Relaxed structures: SnSb

A uniaxial stress strained SnSb along [001]. Positive strain is tensile. The atoms and the rest of the lattice relaxed, so that the only stress is the imposed one.

SnSb (Fm-3m), relaxed in SCAN (VASP):
{"group": "Fm-3m", "cell": {"a": 6.121}, "sites": [["Sb", "4b", 0, 0, 0.5], ["Sn", "4a", 0, 0, 0]]}

SnSb (Fm-3m), -1% uniaxial strain along [001], relaxed in r2SCAN (VASP):
{"group": "I4/mmm", "cell": {"a": 4.347, "c": 6.078}, "sites": [["Sb", "2b", 0, 0, 0.5], ["Sn", "2a", 0, 0, 0]]}

SnSb (Fm-3m), -1% uniaxial strain along [001], relaxed in PBEsol (VASP):
{"group": "I4/mmm", "cell": {"a": 4.311, "c": 6.029}, "sites": [["Sb", "2b", 0, 0, 0.5], ["Sn", "2a", 0, 0, 0]]}

SnSb (Fm-3m), -1% uniaxial strain along [001], relaxed in LDA (Quantum ESPRESSO):
{"group": "I4/mmm", "cell": {"a": 4.273, "c": 5.976}, "sites": [["Sb", "2b", 0, 0, 0.5], ["Sn", "2a", 0, 0, 0]]}

SnSb (Fm-3m), -1% uniaxial strain along [001], relaxed in SCAN (VASP):
{"group": "I4/mmm", "cell": {"a": 4.333, "c": 6.06}, "sites": [["Sb", "2b", 0, 0, 0.5], ["Sn", "2a", 0, 0, 0]]}

SnSb (Fm-3m), -0.5% uniaxial strain along [001], relaxed in r2SCAN (VASP):
{"group": "I4/mmm", "cell": {"a": 4.344, "c": 6.109}, "sites": [["Sb", "2b", 0, 0, 0.5], ["Sn", "2a", 0, 0, 0]]}

SnSb (Fm-3m), -0.5% uniaxial strain along [001], relaxed in PBEsol (VASP):
{"group": "I4/mmm", "cell": {"a": 4.308, "c": 6.059}, "sites": [["Sb", "2b", 0, 0, 0.5], ["Sn", "2a", 0, 0, 0]]}

SnSb (Fm-3m), -0.5% uniaxial strain along [001], relaxed in LDA (Quantum ESPRESSO):
{"group": "I4/mmm", "cell": {"a": 4.271, "c": 6.006}, "sites": [["Sb", "2b", 0, 0, 0.5], ["Sn", "2a", 0, 0, 0]]}

SnSb (Fm-3m), -0.5% uniaxial strain along [001], relaxed in SCAN (VASP):
{"group": "I4/mmm", "cell": {"a": 4.33, "c": 6.09}, "sites": [["Sb", "2b", 0, 0, 0.5], ["Sn", "2a", 0, 0, 0]]}

SnSb (Fm-3m), +0.5% uniaxial strain along [001], relaxed in r2SCAN (VASP):
{"group": "I4/mmm", "cell": {"a": 4.338, "c": 6.17}, "sites": [["Sb", "2b", 0, 0, 0.5], ["Sn", "2a", 0, 0, 0]]}

SnSb (Fm-3m), +0.5% uniaxial strain along [001], relaxed in PBEsol (VASP):
{"group": "I4/mmm", "cell": {"a": 4.304, "c": 6.12}, "sites": [["Sb", "2b", 0, 0, 0.5], ["Sn", "2a", 0, 0, 0]]}

SnSb (Fm-3m), +0.5% uniaxial strain along [001], relaxed in LDA (Quantum ESPRESSO):
{"group": "I4/mmm", "cell": {"a": 4.266, "c": 6.066}, "sites": [["Sb", "2b", 0, 0, 0.5], ["Sn", "2a", 0, 0, 0]]}

SnSb (Fm-3m), +0.5% uniaxial strain along [001], relaxed in SCAN (VASP):
{"group": "I4/mmm", "cell": {"a": 4.326, "c": 6.151}, "sites": [["Sb", "2b", 0, 0, 0.5], ["Sn", "2a", 0, 0, 0]]}

SnSb (Fm-3m), +1% uniaxial strain along [001], relaxed in r2SCAN (VASP):
{"group": "I4/mmm", "cell": {"a": 4.335, "c": 6.201}, "sites": [["Sb", "2b", 0, 0, 0.5], ["Sn", "2a", 0, 0, 0]]}

SnSb (Fm-3m), +1% uniaxial strain along [001], relaxed in PBEsol (VASP):
{"group": "I4/mmm", "cell": {"a": 4.302, "c": 6.151}, "sites": [["Sb", "2b", 0, 0, 0.5], ["Sn", "2a", 0, 0, 0]]}

SnSb (Fm-3m), +1% uniaxial strain along [001], relaxed in LDA (Quantum ESPRESSO):
{"group": "I4/mmm", "cell": {"a": 4.264, "c": 6.097}, "sites": [["Sb", "2b", 0, 0, 0.5], ["Sn", "2a", 0, 0, 0]]}

SnSb (Fm-3m), +1% uniaxial strain along [001], relaxed in SCAN (VASP):
{"group": "I4/mmm", "cell": {"a": 4.324, "c": 6.182}, "sites": [["Sb", "2b", 0, 0, 0.5], ["Sn", "2a", 0, 0, 0]]}

SnSb (Fm-3m), +1% uniaxial strain along [001], other dimensions held, relaxed in r2SCAN (VASP):
{"group": "I4/mmm", "cell": {"a": 4.341, "c": 6.201}, "sites": [["Sb", "2b", 0, 0, 0.5], ["Sn", "2a", 0, 0, 0]]}

SnSb (Fm-3m), +1% uniaxial strain along [001], other dimensions held, relaxed in PBEsol (VASP):
{"group": "I4/mmm", "cell": {"a": 4.306, "c": 6.151}, "sites": [["Sb", "2b", 0, 0, 0.5], ["Sn", "2a", 0, 0, 0]]}

SnSb (Fm-3m), +1% uniaxial strain along [001], other dimensions held, relaxed in LDA (Quantum ESPRESSO):
{"group": "I4/mmm", "cell": {"a": 4.268, "c": 6.097}, "sites": [["Sb", "2b", 0, 0, 0.5], ["Sn", "2a", 0, 0, 0]]}

SnSb (Fm-3m), +1% uniaxial strain along [001], other dimensions held, relaxed in SCAN (VASP):
{"group": "I4/mmm", "cell": {"a": 4.328, "c": 6.182}, "sites": [["Sb", "2b", 0, 0, 0.5], ["Sn", "2a", 0, 0, 0]]}
